Relaxed structures: Ga3Al4P7

One point defect at a time was put into Ga3Al4P7: P vacancy (next to 2 Al and 2 Ga); Ga vacancy; P-on-Ga antisite. The perfect cell has 28 atoms. Its lattice was held, and the atoms relaxed.

Ga3Al4P7 (R3), relaxed in HSE06:
{"group": "R3", "cell": {"a": 10.237, "c": 9.478}, "sites": [["Al", "3a", 0, 0, 0.4286], ["Al", "9b", 0.0477, 0.8093, 0.0952], ["Ga", "9b", 0.1428, 0.4287, 0.4286], ["P", "3a", 0, 0, 0.6784], ["P", "9b", 0.0476, 0.8096, 0.3451], ["P", "9b", 0.1431, 0.4289, 0.6787]]}

Ga3Al4P7 (R3), relaxed in PBEsol:
{"group": "R3", "cell": {"a": 10.211, "c": 9.453}, "sites": [["Al", "3a", 0, 0, 0.4291], ["Al", "9b", 0.0477, 0.8092, 0.095], ["Ga", "9b", 0.1428, 0.4289, 0.4286], ["P", "3a", 0, 0, 0.6794], ["P", "9b", 0.0484, 0.81, 0.3453], ["P", "9b", 0.1426, 0.4283, 0.6783]]}

Ga3Al4P7 (R3), relaxed in r2SCAN+D3(BJ)-ATM:
{"group": "R3", "cell": {"a": 10.195, "c": 9.439}, "sites": [["Al", "3a", 0, 0, 0.429], ["Al", "9b", 0.0477, 0.8092, 0.095], ["Ga", "9b", 0.1428, 0.4288, 0.4286], ["P", "3a", 0, 0, 0.6791], ["P", "9b", 0.0481, 0.8099, 0.3452], ["P", "9b", 0.1428, 0.4286, 0.6784]]}

A neutral P vacancy (next to 2 Al and 2 Ga) in Ga3Al4P7 (R3), 28-atom cell, spin-polarized, relaxed in HSE06:
27
Lattice="5.1185 -2.9552 6.3184 -5.1185 -2.9552 6.3184 0 -5.9103 -6.3184" pbc="T T T"
Al -0.018 -5.944 -2.254
P 3.702 -7.21 0.13
P 0.007 -5.935 0.12
P -0.703 -2.053 0.089
Ga -0.897 -8.013 0.948
Al -4.324 -6.771 0.908
Ga 2.212 -5.469 0.901
Ga -1.397 -4.187 0.917
Al 2.884 -9.307 0.959
P 1.473 -1.636 3.152
P -0.714 -8.042 3.32
P -4.373 -6.792 3.266
P 2.176 -5.502 3.268
P -1.468 -4.213 3.297
P 2.891 -9.403 3.359
Ga 4.368 -5.065 4.025
Al 0.737 -3.759 4.02
Ga -1.477 -10.155 4.057
Al 1.491 -7.636 4.058
Al -2.168 -6.342 4.053
Ga -3.032 -2.672 4.304
P 1.523 -7.618 6.43
P -2.19 -6.269 6.412
P 0.69 -3.75 6.408
Al -3.587 -4.435 7.043
Al 0.023 -5.899 7.184
P -0.025 -5.924 9.553

A neutral P vacancy (next to 2 Al and 2 Ga) in Ga3Al4P7 (R3), 28-atom cell, spin-polarized, relaxed in PBEsol:
27
Lattice="5.1053 -2.9475 6.3021 -5.1053 -2.9475 6.3021 0 -5.8951 -6.3021" pbc="T T T"
Al -0.019 -5.931 -2.244
P 3.711 -7.188 0.136
P 0.005 -5.927 0.131
P -0.698 -2.038 0.086
Ga -0.937 -7.987 0.939
Al -4.255 -6.795 0.897
Ga 2.213 -5.46 0.901
Ga -1.385 -4.167 0.908
Al 2.866 -9.277 0.958
P 1.475 -1.626 3.13
P -0.723 -8.032 3.305
P -4.371 -6.771 3.259
P 2.172 -5.489 3.259
P -1.469 -4.203 3.281
P 2.878 -9.399 3.359
Al 1.485 -7.621 4.044
Al -2.169 -6.33 4.048
Ga 4.354 -5.051 4.013
Al 0.734 -3.742 4.002
Ga -1.479 -10.134 4.057
Ga -3.02 -2.679 4.304
P 1.528 -7.601 6.416
P -2.192 -6.251 6.406
P 0.663 -3.723 6.391
Al -3.56 -4.375 7.002
Al 0.026 -5.886 7.168
P -0.023 -5.907 9.541

A neutral P vacancy (next to 2 Al and 2 Ga) in Ga3Al4P7 (R3), 28-atom cell, spin-polarized, relaxed in r2SCAN:
27
Lattice="5.1149 -2.9531 6.314 -5.1149 -2.9531 6.314 0 -5.9062 -6.314" pbc="T T T"
Al -0.018 -5.934 -2.247
P 3.704 -7.199 0.128
P 0.007 -5.932 0.128
P -0.706 -2.055 0.085
Al 2.88 -9.295 0.949
Ga -0.907 -8.006 0.946
Al -4.299 -6.786 0.896
Ga 2.211 -5.469 0.901
Ga -1.397 -4.186 0.915
P 1.475 -1.636 3.166
P 2.893 -9.389 3.348
P -0.715 -8.036 3.315
P -4.373 -6.783 3.258
P 2.178 -5.495 3.264
P -1.47 -4.207 3.29
Al -2.171 -6.337 4.05
Ga 4.367 -5.061 4.02
Al 0.734 -3.758 4.021
Ga -1.472 -10.145 4.058
Al 1.489 -7.628 4.054
Ga -3.026 -2.655 4.281
P 1.524 -7.615 6.426
P -2.189 -6.27 6.41
P 0.681 -3.745 6.408
Al -3.591 -4.451 7.061
Al 0.024 -5.899 7.184
P -0.026 -5.919 9.552

A neutral Ga vacancy in Ga3Al4P7 (R3), 28-atom cell, spin-polarized, relaxed in HSE06:
27
Lattice="5.1185 -2.9552 6.3184 -5.1185 -2.9552 6.3184 0 -5.9103 -6.3184" pbc="T T T"
Al -0.008 -5.874 -2.255
P -2.93 -8.435 0.131
P 3.656 -7.183 0.11
P 0.004 -5.921 0.118
P -0.724 -2.121 0.114
Ga -0.733 -8.024 0.913
Ga 2.209 -5.49 0.903
Ga -1.454 -4.227 0.888
P 2.928 -9.303 3.257
P -0.735 -8.014 3.278
P -4.432 -6.708 3.297
P 2.18 -5.497 3.263
P -1.441 -4.228 3.271
P 1.453 -1.669 3.265
Ga -1.466 -10.143 4.064
Al 1.479 -7.609 4.06
Al -2.23 -6.324 4.058
Al 0.756 -3.786 4.069
Ga -2.915 -2.551 4.078
P 1.47 -7.615 6.425
P -2.186 -6.335 6.425
P 0.723 -3.808 6.438
Al 0.004 -5.938 7.214
Al -3.649 -4.648 7.202
Al 2.922 -3.388 7.193
Al 0.714 -9.697 7.253
P 0.02 -5.889 9.578

A neutral Ga vacancy in Ga3Al4P7 (R3), 28-atom cell, spin-polarized, relaxed in PBEsol (doubtful):
27
Lattice="5.1053 -2.9475 6.3021 -5.1053 -2.9475 6.3021 0 -5.8951 -6.3021" pbc="T T T"
Al 0.009 -5.832 -2.26
P -0.726 -2.11 0.025
P -2.921 -8.409 0.116
P 3.643 -7.152 0.1
P 0.01 -5.896 0.124
Ga -0.73 -8 0.9
Ga 2.203 -5.472 0.949
Ga -1.445 -4.188 0.87
Al 1.445 -1.693 0.867
Al -4.391 -6.72 0.957
P 2.915 -9.281 3.252
P -0.726 -7.998 3.258
P -4.508 -6.604 3.317
P 2.345 -5.435 3.299
P -1.451 -4.212 3.255
P 1.462 -1.668 3.258
Ga -1.421 -10.157 4.034
Al 1.499 -7.527 4.033
Al -2.267 -6.322 4.029
Al 0.775 -3.817 4.041
Ga -2.966 -2.551 4.043
P 1.468 -7.583 6.407
P -2.182 -6.327 6.404
P 0.712 -3.805 6.424
Al 2.926 -3.388 7.162
Al -0.005 -5.927 7.26
P -0.047 -6.047 9.632

A neutral Ga vacancy in Ga3Al4P7 (R3), 28-atom cell, spin-polarized, relaxed in r2SCAN:
27
Lattice="5.1149 -2.9531 6.314 -5.1149 -2.9531 6.314 0 -5.9062 -6.314" pbc="T T T"
Al -0.006 -5.875 -2.249
P -2.925 -8.43 0.127
P 3.649 -7.174 0.107
P 0.001 -5.914 0.125
P -0.726 -2.121 0.107
Ga -0.734 -8.017 0.912
Ga 2.205 -5.486 0.909
Ga -1.453 -4.216 0.887
P 2.926 -9.299 3.257
P -0.734 -8.012 3.273
P -4.421 -6.716 3.287
P 2.186 -5.489 3.259
P -1.445 -4.22 3.268
P 1.459 -1.668 3.264
Ga -1.459 -10.138 4.06
Al 1.481 -7.597 4.055
Al -2.228 -6.321 4.055
Al 0.756 -3.786 4.064
Ga -2.921 -2.548 4.073
P 1.471 -7.604 6.421
P -2.185 -6.334 6.422
P 0.718 -3.802 6.435
Al 0.714 -9.688 7.242
Al 0.002 -5.933 7.22
Al -3.651 -4.647 7.195
Al 2.921 -3.388 7.186
P 0.016 -5.891 9.583

A neutral P-on-Ga antisite in Ga3Al4P7 (R3), 28-atom cell, relaxed in HSE06:
28
Lattice="5.1185 -2.9552 6.3184 -5.1185 -2.9552 6.3184 0 -5.9103 -6.3184" pbc="T T T"
Al 0.05 -5.962 -2.28
P -2.911 -8.455 0.066
P 3.648 -7.143 0.129
P 0.026 -5.903 0.111
P -0.807 -2.012 0.068
Ga -1.462 -4.212 0.847
Al 2.868 -9.224 0.932
Ga -0.743 -8 0.918
Al -4.358 -6.798 0.889
Ga 2.216 -5.444 0.93
P -4.206 -6.982 3.165
P -1.462 -4.229 3.221
P 1.453 -1.753 3.244
P 2.939 -9.317 3.295
P -0.639 -7.995 3.278
P 2.22 -5.419 3.352
Al -2.164 -6.368 4.005
Ga -2.94 -2.586 4.042
Ga -1.515 -10.056 4.078
Al 1.539 -7.604 4.101
P 4.338 -4.992 4.102
Al 0.694 -3.798 4.105
P -2.21 -6.311 6.393
P 1.444 -7.601 6.458
P 0.695 -3.815 6.478
Al -3.67 -4.626 7.182
Al -0.047 -5.937 7.259
P -0.114 -5.904 9.67

A neutral P-on-Ga antisite in Ga3Al4P7 (R3), 28-atom cell, relaxed in PBEsol:
28
Lattice="5.1053 -2.9475 6.3021 -5.1053 -2.9475 6.3021 0 -5.8951 -6.3021" pbc="T T T"
Al -0.002 -5.902 -2.258
P -2.911 -8.414 0.105
P 3.644 -7.148 0.12
P 0.002 -5.897 0.109
P -0.73 -2.084 0.133
Al 2.899 -9.251 0.899
Ga -0.731 -7.993 0.911
Ga 2.185 -5.465 0.894
Ga -1.449 -4.213 0.886
P -4.329 -6.773 3.241
P -1.457 -4.206 3.247
P 2.914 -9.276 3.262
P -0.716 -8.011 3.268
P 2.145 -5.47 3.252
P 1.458 -1.687 3.258
Al -2.166 -6.316 4.045
Ga -1.478 -10.102 4.067
Al 1.47 -7.588 4.055
P 4.373 -5.062 4.052
Al 0.719 -3.781 4.058
Ga -2.914 -2.542 4.052
P 1.466 -7.57 6.417
P -2.187 -6.315 6.411
P 0.712 -3.793 6.425
Al 0.736 -9.679 7.192
Al -0.006 -5.907 7.219
Al -3.634 -4.622 7.196
P -0.013 -5.891 9.592

A neutral P-on-Ga antisite in Ga3Al4P7 (R3), 28-atom cell, relaxed in r2SCAN:
28
Lattice="5.1149 -2.9531 6.314 -5.1149 -2.9531 6.314 0 -5.9062 -6.314" pbc="T T T"
Al 0.004 -5.917 -2.265
P -2.916 -8.435 0.102
P 3.652 -7.16 0.123
P 0 -5.906 0.104
P -0.733 -2.079 0.15
Al 2.902 -9.263 0.908
Ga -0.732 -8.009 0.91
Al -4.372 -6.748 0.888
Ga 2.187 -5.473 0.895
Ga -1.455 -4.219 0.889
P -4.312 -6.812 3.233
P 2.922 -9.287 3.272
P -0.712 -8.023 3.274
P 2.131 -5.478 3.257
P -1.464 -4.217 3.256
P 1.461 -1.697 3.266
Ga -1.482 -10.116 4.076
Al 1.473 -7.602 4.065
Al -2.168 -6.333 4.05
P 4.38 -5.07 4.062
Al 0.714 -3.788 4.066
Ga -2.919 -2.545 4.058
P 1.465 -7.585 6.43
P -2.192 -6.325 6.421
P 0.717 -3.8 6.437
Al -0.009 -5.916 7.229
Al -3.641 -4.632 7.213
P -0.015 -5.894 9.606

A neutral P-on-Ga antisite in Ga3Al4P7 (R3), 28-atom cell, relaxed in r2SCAN+D3(BJ)-ATM:
28
Lattice="5.0977 -2.9432 6.2928 -5.0977 -2.9432 6.2928 0 -5.8863 -6.2928" pbc="T T T"
Al 0.009 -5.903 -2.257
P -2.906 -8.408 0.097
P 3.638 -7.132 0.122
P 0.004 -5.885 0.107
P -0.743 -2.065 0.138
Al 2.888 -9.226 0.907
Ga -0.732 -7.979 0.908
Al -4.357 -6.731 0.883
Ga 2.184 -5.45 0.898
Ga -1.451 -4.203 0.882
P -4.286 -6.81 3.212
P -1.457 -4.202 3.24
P 2.913 -9.259 3.265
P -0.7 -7.992 3.263
P 2.142 -5.451 3.26
P 1.455 -1.696 3.251
Al -2.16 -6.314 4.031
P 4.365 -5.053 4.05
Ga -2.914 -2.542 4.041
Ga -1.48 -10.074 4.062
Al 1.477 -7.575 4.056
Al 0.712 -3.775 4.058
P 1.457 -7.559 6.412
P -2.187 -6.301 6.395
P 0.711 -3.788 6.421
Al -0.015 -5.897 7.21
Al -3.635 -4.615 7.182
P -0.029 -5.876 9.581
